Relaxed structures: Ta2W3S5Se5

One point defect at a time was put into Ta2W3S5Se5: S vacancy (site 2 of 5); S-on-Se antisite (site 1 of 5); W interstitial. The perfect cell has 30 atoms. Its lattice was held, and the atoms relaxed.

Ta2W3S5Se5 (Cm), relaxed in r2SCAN+D3(BJ):
{"group": "Cm", "cell": {"a": 12.766, "b": 3.297, "c": 14.847, "beta": 107.7}, "sites": [["S", "2a", 0.0486, 0.5, 0.3425], ["S", "2a", 0.1563, 0, 0.5426], ["S", "2a", 0.2816, 0.5, 0.3136], ["S", "2a", 0.4563, 0.5, 0.1489], ["S", "2a", 0.4819, 0.5, 0.7256], ["Se", "2a", 0.0875, 0.5, 0.9182], ["Se", "2a", 0.1939, 0, 0.1179], ["Se", "2a", 0.2367, 0.5, 0.7519], ["Se", "2a", 0.3447, 0, 0.9528], ["Se", "2a", 0.392, 0, 0.5153], ["Ta", "2a", 0.1966, 0, 0.391], ["Ta", "2a", 0.3052, 0.5, 0.608], ["W", "2a", 0.0015, 0, 0.0037], ["W", "2a", 0.1011, 0.5, 0.1989], ["W", "2a", 0.3963, 0, 0.8003]]}

Ta2W3S5Se5 (Cm), relaxed in rVV10:
{"group": "Cm", "cell": {"a": 12.838, "b": 3.346, "c": 15.061, "beta": 107.58}, "sites": [["S", "2a", 0.0477, 0.5, 0.3427], ["S", "2a", 0.1552, 0, 0.5424], ["S", "2a", 0.2831, 0.5, 0.3142], ["S", "2a", 0.4556, 0.5, 0.1492], ["S", "2a", 0.482, 0.5, 0.7254], ["Se", "2a", 0.0889, 0.5, 0.9181], ["Se", "2a", 0.1962, 0, 0.1184], ["Se", "2a", 0.2342, 0.5, 0.751], ["Se", "2a", 0.3429, 0, 0.9527], ["Se", "2a", 0.3947, 0, 0.5155], ["Ta", "2a", 0.1969, 0, 0.3914], ["Ta", "2a", 0.3046, 0.5, 0.6067], ["W", "2a", 0.0016, 0, 0.0041], ["W", "2a", 0.1014, 0.5, 0.1993], ["W", "2a", 0.3956, 0, 0.8]]}

Ta2W3S5Se5 (Cm), relaxed in r2SCAN+D3(BJ)-ATM:
{"group": "Cm", "cell": {"a": 12.893, "b": 3.301, "c": 14.9, "beta": 108.04}, "sites": [["S", "2a", 0.0499, 0.5, 0.3421], ["S", "2a", 0.1572, 0, 0.5422], ["S", "2a", 0.2806, 0.5, 0.314], ["S", "2a", 0.4578, 0.5, 0.1486], ["S", "2a", 0.4804, 0.5, 0.726], ["Se", "2a", 0.0864, 0.5, 0.9183], ["Se", "2a", 0.1929, 0, 0.1181], ["Se", "2a", 0.2377, 0.5, 0.7517], ["Se", "2a", 0.3459, 0, 0.9526], ["Se", "2a", 0.3908, 0, 0.5158], ["Ta", "2a", 0.1967, 0, 0.391], ["Ta", "2a", 0.3049, 0.5, 0.608], ["W", "2a", 0.0016, 0, 0.0036], ["W", "2a", 0.1014, 0.5, 0.1988], ["W", "2a", 0.3962, 0, 0.8004]]}

A neutral S vacancy (site 2 of 5) in Ta2W3S5Se5 (Cm), 30-atom cell, relaxed in r2SCAN+D3(BJ):
29
Lattice="-6.383 1.6483 0.0033 0 6.5932 0 -1.8753 -1.6483 -14.1427" pbc="T T T"
W -8.227 0.006 -14.059
W -8.225 3.29 -14.06
Se -6.33 0.041 -12.346
Se -6.328 3.256 -12.347
S -3.126 1.633 -12.029
S -3.127 4.961 -12.027
W -1.516 3.296 -11.309
W -1.552 0.001 -11.219
S -6.128 4.946 -9.683
S -2.924 0.004 -9.254
S -2.793 3.293 -9.26
Ta -1.152 1.559 -8.663
Ta -1.161 5.032 -8.66
Se -5.576 3.278 -6.948
Se -5.581 6.612 -6.95
S -2.324 1.667 -6.491
S -2.333 4.926 -6.49
Ta -7.113 1.646 -5.623
Ta -7.075 4.948 -5.602
S -5.384 1.647 -3.926
S -5.351 4.946 -3.91
Se -2.201 3.298 -3.53
Se -2.189 6.593 -3.527
W -0.385 1.66 -2.832
W -0.383 4.932 -2.828
Se -4.868 3.295 -1.138
Se -4.865 6.594 -1.122
Se -1.729 1.648 -0.671
Se -1.727 4.945 -0.666

A neutral S vacancy (site 2 of 5) in Ta2W3S5Se5 (Cm), 30-atom cell, relaxed in rVV10:
29
Lattice="-6.419 1.6731 0.0051 0 6.6922 0 -1.8822 -1.6731 -14.3559" pbc="T T T"
W -8.269 0.004 -14.264
W -8.266 3.341 -14.266
Se -6.335 0.042 -12.521
Se -6.334 3.304 -12.522
S -3.153 1.658 -12.208
S -3.155 5.034 -12.207
W -1.522 3.346 -11.473
W -1.559 0 -11.382
S -6.147 5.02 -9.817
S -2.955 0.005 -9.391
S -2.822 3.343 -9.397
Ta -1.156 1.582 -8.791
Ta -1.166 5.108 -8.787
Se -5.577 3.326 -7.054
Se -5.582 6.713 -7.056
S -2.346 1.692 -6.591
S -2.356 5 -6.59
Ta -7.154 1.67 -5.721
Ta -7.111 5.023 -5.688
S -5.405 1.672 -3.987
S -5.369 5.02 -3.97
Se -2.24 3.347 -3.593
Se -2.227 6.692 -3.589
W -0.391 1.684 -2.881
W -0.388 5.008 -2.876
Se -4.875 3.345 -1.153
Se -4.87 6.693 -1.138
Se -1.759 1.672 -0.682
Se -1.758 5.019 -0.677

A neutral S vacancy (site 2 of 5) in Ta2W3S5Se5 (Cm), 30-atom cell, relaxed in r2SCAN+D3(BJ)-ATM:
29
Lattice="-6.4466 1.6507 0.0156 0 6.6027 0 -1.8669 -1.6507 -14.1633" pbc="T T T"
W -8.282 0.006 -14.068
W -8.28 3.295 -14.07
Se -6.387 0.041 -12.351
Se -6.385 3.261 -12.352
S -3.119 1.636 -12.049
S -3.12 4.967 -12.047
W -1.51 3.301 -11.326
W -1.547 0.001 -11.237
S -6.188 4.953 -9.683
S -2.918 0.004 -9.269
S -2.786 3.299 -9.275
Ta -1.147 1.56 -8.676
Ta -1.155 5.041 -8.673
Se -5.635 3.283 -6.944
Se -5.639 6.621 -6.945
S -2.321 1.67 -6.502
S -2.329 4.932 -6.501
Ta -7.174 1.648 -5.62
Ta -7.135 4.955 -5.597
S -5.448 1.65 -3.917
S -5.414 4.953 -3.9
Se -2.2 3.302 -3.535
Se -2.188 6.602 -3.533
W -0.385 1.663 -2.835
W -0.383 4.94 -2.831
Se -4.93 3.3 -1.126
Se -4.927 6.604 -1.11
Se -1.729 1.65 -0.673
Se -1.727 4.952 -0.667

A neutral S-on-Se antisite (site 1 of 5) in Ta2W3S5Se5 (Cm), 30-atom cell, relaxed in r2SCAN+D3(BJ):
30
Lattice="-6.383 1.6483 0.0033 0 6.5932 0 -1.8753 -1.6483 -14.1427" pbc="T T T"
W -1.875 1.648 -14.087
W -1.878 4.945 -14.066
S -6.478 0 -12.459
Se -6.318 3.297 -12.473
S -3.104 1.646 -12.033
S -3.145 4.948 -12.029
W -7.869 1.628 -11.34
W -7.872 4.965 -11.341
S -6.069 1.641 -9.728
S -6.071 4.952 -9.729
S -2.786 0 -9.3
S -2.787 3.297 -9.3
Ta -7.493 3.296 -8.622
Ta -7.498 6.594 -8.611
Se -5.56 3.297 -6.86
Se -5.56 6.593 -6.858
S -2.304 1.649 -6.475
S -2.308 4.944 -6.469
Ta -7.085 1.648 -5.542
Ta -7.085 4.945 -5.54
S -5.367 1.65 -3.871
S -5.367 4.944 -3.868
Se -2.231 3.297 -3.509
Se -2.232 6.593 -3.511
W -0.416 1.647 -2.815
W -0.414 4.947 -2.819
Se -4.894 3.29 -1.136
Se -4.894 6.6 -1.137
Se -1.773 1.647 -0.66
Se -1.769 4.946 -0.668

A neutral S-on-Se antisite (site 1 of 5) in Ta2W3S5Se5 (Cm), 30-atom cell, relaxed in rVV10:
30
Lattice="-6.419 1.6731 0.0051 0 6.6922 0 -1.8822 -1.6731 -14.3559" pbc="T T T"
W -1.882 1.672 -14.293
W -1.886 5.019 -14.271
Se -6.323 3.346 -12.653
S -6.494 0 -12.64
S -3.129 1.671 -12.21
S -3.174 5.022 -12.206
W -7.908 1.651 -11.504
W -7.911 5.041 -11.506
S -6.084 1.666 -9.866
S -6.086 5.027 -9.868
S -2.81 0 -9.437
S -2.811 3.346 -9.437
Ta -7.529 3.345 -8.745
Ta -7.534 6.693 -8.734
Se -5.556 3.347 -6.959
Se -5.556 6.692 -6.956
S -2.327 1.674 -6.576
S -2.333 5.019 -6.57
Ta -7.126 1.673 -5.644
Ta -7.125 5.02 -5.641
S -5.394 1.675 -3.931
S -5.394 5.017 -3.928
Se -2.271 3.346 -3.574
Se -2.271 6.692 -3.576
W -0.426 1.671 -2.861
W -0.423 5.021 -2.866
Se -4.905 3.339 -1.152
Se -4.904 6.699 -1.153
Se -1.807 1.672 -0.668
Se -1.801 5.02 -0.677

A neutral S-on-Se antisite (site 1 of 5) in Ta2W3S5Se5 (Cm), 30-atom cell, relaxed in r2SCAN+D3(BJ)-ATM:
30
Lattice="-6.4466 1.6507 0.0156 0 6.6027 0 -1.8669 -1.6507 -14.1633" pbc="T T T"
W -1.865 1.65 -14.108
W -1.869 4.952 -14.087
S -6.533 0 -12.465
Se -6.372 3.301 -12.479
S -3.093 1.649 -12.053
S -3.134 4.954 -12.048
W -7.923 1.631 -11.345
W -7.925 4.972 -11.346
S -6.126 1.644 -9.729
S -6.128 4.959 -9.729
S -2.777 0 -9.316
S -2.778 3.301 -9.316
Ta -7.549 3.301 -8.622
Ta -7.554 6.603 -8.612
Se -5.619 3.301 -6.854
Se -5.62 6.602 -6.852
S -2.301 1.651 -6.487
S -2.306 4.951 -6.481
Ta -7.149 1.65 -5.539
Ta -7.148 4.952 -5.537
S -5.433 1.652 -3.862
S -5.432 4.951 -3.859
Se -2.232 3.302 -3.514
Se -2.232 6.603 -3.516
W -0.417 1.649 -2.818
W -0.415 4.954 -2.822
Se -4.957 3.294 -1.126
Se -4.957 6.61 -1.126
Se -1.773 1.65 -0.661
Se -1.769 4.953 -0.668

A neutral W interstitial in Ta2W3S5Se5 (Cm), 30-atom cell, relaxed in r2SCAN+D3(BJ):
31
Lattice="-6.383 1.6483 0.0033 0 6.5932 0 -1.8753 -1.6483 -14.1427" pbc="T T T"
W -8.249 3.297 -14.088
W -8.249 6.595 -14.103
Se -6.306 -0.002 -12.484
Se -6.287 3.308 -12.484
S -3.09 1.642 -12.029
S -3.068 4.957 -12.036
W -7.829 1.674 -11.331
W -7.849 4.928 -11.327
S -6.059 1.633 -9.658
S -6.071 4.959 -9.687
S -2.778 -0.008 -9.274
S -2.794 3.305 -9.288
Ta -7.473 3.313 -8.542
Ta -1.131 4.924 -8.515
W -4.057 1.655 -8.19
Se -5.525 3.288 -6.796
Se -5.523 6.601 -6.811
S -2.411 1.642 -6.447
S -2.414 4.933 -6.426
Ta -0.793 -0.018 -5.613
Ta -0.771 3.312 -5.632
S -5.436 1.645 -3.909
S -5.433 4.947 -3.905
Se -2.246 3.296 -3.534
Se -2.249 6.59 -3.512
W -0.441 1.65 -2.827
W -0.441 4.941 -2.819
Se -4.898 3.3 -1.18
Se -4.899 6.592 -1.175
Se -1.771 1.651 -0.668
Se -1.77 4.944 -0.662

A neutral W interstitial in Ta2W3S5Se5 (Cm), 30-atom cell, relaxed in rVV10:
31
Lattice="-6.419 1.6731 0.0051 0 6.6922 0 -1.8822 -1.6731 -14.3559" pbc="T T T"
W -8.291 3.348 -14.298
W -8.291 6.694 -14.313
Se -6.309 -0.002 -12.669
Se -6.291 3.357 -12.667
S -3.118 1.669 -12.213
S -3.099 5.031 -12.222
W -7.874 1.696 -11.506
W -7.889 5.007 -11.498
S -6.09 1.66 -9.801
S -6.087 5.033 -9.827
S -2.802 -0.019 -9.42
S -2.817 3.369 -9.433
Ta -7.519 3.366 -8.669
Ta -7.544 6.669 -8.627
W -4.081 1.68 -8.311
Se -5.535 3.349 -6.892
Se -5.52 6.681 -6.903
S -2.423 1.665 -6.532
S -2.443 5.01 -6.524
Ta -0.792 -0.024 -5.701
Ta -0.783 3.367 -5.712
S -5.454 1.669 -3.967
S -5.454 5.02 -3.962
Se -2.292 3.346 -3.588
Se -2.29 6.687 -3.573
W -0.447 1.674 -2.874
W -0.447 5.014 -2.866
Se -4.905 3.349 -1.198
Se -4.905 6.691 -1.194
Se -1.803 1.675 -0.68
Se -1.802 5.019 -0.674

A neutral W interstitial in Ta2W3S5Se5 (Cm), 30-atom cell, relaxed in r2SCAN+D3(BJ)-ATM:
31
Lattice="-6.4466 1.6507 0.0156 0 6.6027 0 -1.8669 -1.6507 -14.1633" pbc="T T T"
W -8.303 3.302 -14.097
W -8.303 6.605 -14.111
Se -6.365 -0.003 -12.484
Se -6.346 3.312 -12.484
S -3.062 4.965 -12.056
S -3.085 1.641 -12.05
W -7.888 1.676 -11.33
W -7.912 4.934 -11.33
S -6.138 4.966 -9.686
S -6.115 1.636 -9.645
S -2.782 -0.005 -9.284
S -2.802 3.306 -9.299
Ta -7.54 3.319 -8.541
Ta -1.133 4.931 -8.529
W -4.068 1.655 -8.192
Se -5.579 3.287 -6.807
Se -5.579 6.618 -6.82
S -2.412 1.647 -6.459
S -2.404 4.939 -6.434
Ta -0.787 -0.013 -5.624
Ta -0.761 3.313 -5.643
S -5.496 1.647 -3.903
S -5.49 4.955 -3.899
Se -2.24 3.301 -3.543
Se -2.244 6.599 -3.519
W -0.436 1.653 -2.833
W -0.436 4.947 -2.823
Se -4.958 3.304 -1.167
Se -4.959 6.602 -1.162
Se -1.769 1.653 -0.672
Se -1.769 4.951 -0.665
